Relaxed structures: TaRh4Al5

In TaRh4Al5, every Ta atom was replaced by Ti or Nb. Each began in the structure of TaRh4Al5, and the atoms and the lattice relaxed within its symmetry.

TaRh4Al5 (P4/mmm), relaxed in PBEsol (VASP):
{"group": "P4/mmm", "cell": {"a": 2.946, "c": 15.877}, "sites": [["Al", "1d", 0.5, 0.5, 0.5], ["Al", "2h", 0.5, 0.5, 0.1221], ["Al", "2h", 0.5, 0.5, 0.3103], ["Rh", "2g", 0, 0, 0.2161], ["Rh", "2g", 0, 0, 0.4057], ["Ta", "1a", 0, 0, 0]]}

TaRh4Al5 (P4/mmm), relaxed in LDA (SIESTA):
{"group": "P4/mmm", "cell": {"a": 2.929, "c": 15.739}, "sites": [["Al", "1d", 0.5, 0.5, 0.5], ["Al", "2h", 0.5, 0.5, 0.1212], ["Al", "2h", 0.5, 0.5, 0.3099], ["Rh", "2g", 0, 0, 0.2155], ["Rh", "2g", 0, 0, 0.4054], ["Ta", "1a", 0, 0, 0]]}

TiRh4Al5 (P4/mmm), relaxed in PBEsol (VASP):
{"group": "P4/mmm", "cell": {"a": 2.947, "c": 15.761}, "sites": [["Al", "1d", 0.5, 0.5, 0.5], ["Al", "2h", 0.5, 0.5, 0.1186], ["Al", "2h", 0.5, 0.5, 0.3085], ["Rh", "2g", 0, 0, 0.2146], ["Rh", "2g", 0, 0, 0.405], ["Ti", "1a", 0, 0, 0]]}

TiRh4Al5 (P4/mmm), relaxed in LDA (SIESTA):
{"group": "P4/mmm", "cell": {"a": 2.929, "c": 15.652}, "sites": [["Al", "1d", 0.5, 0.5, 0.5], ["Al", "2h", 0.5, 0.5, 0.1181], ["Al", "2h", 0.5, 0.5, 0.3084], ["Rh", "2g", 0, 0, 0.2144], ["Rh", "2g", 0, 0, 0.405], ["Ti", "1a", 0, 0, 0]]}

NbRh4Al5 (P4/mmm), relaxed in PBEsol (VASP):
{"group": "P4/mmm", "cell": {"a": 2.953, "c": 15.805}, "sites": [["Al", "1d", 0.5, 0.5, 0.5], ["Al", "2h", 0.5, 0.5, 0.1215], ["Al", "2h", 0.5, 0.5, 0.3099], ["Nb", "1a", 0, 0, 0], ["Rh", "2g", 0, 0, 0.2156], ["Rh", "2g", 0, 0, 0.4054]]}
